Relaxed structures: Fe2Co4InAl

In Fe2Co4InAl, every Fe atom was replaced by Mn or Ru. Each began in the structure of Fe2Co4InAl, and the atoms and the lattice relaxed within its symmetry.

Fe2Co4InAl (R-3m), spin-polarized, relaxed in PBE (VASP):
{"group": "R-3m", "cell": {"a": 4.116, "c": 20.384}, "sites": [["Al", "3b", 0, 0, 0.5], ["Co", "6c", 0, 0, 0.1288], ["Co", "6c", 0, 0, 0.3812], ["Fe", "6c", 0, 0, 0.2475], ["In", "3a", 0, 0, 0]]}

Ru2Co4InAl (R-3m), held on the lattice of Fe2Co4InAl, spin-polarized, relaxed in PBE (VASP):
{"group": "R-3m", "cell": {"a": 4.116, "c": 20.384}, "sites": [["Al", "3b", 0, 0, 0.5], ["Co", "6c", 0, 0, 0.1285], ["Co", "6c", 0, 0, 0.3805], ["In", "3a", 0, 0, 0], ["Ru", "6c", 0, 0, 0.2482]]}
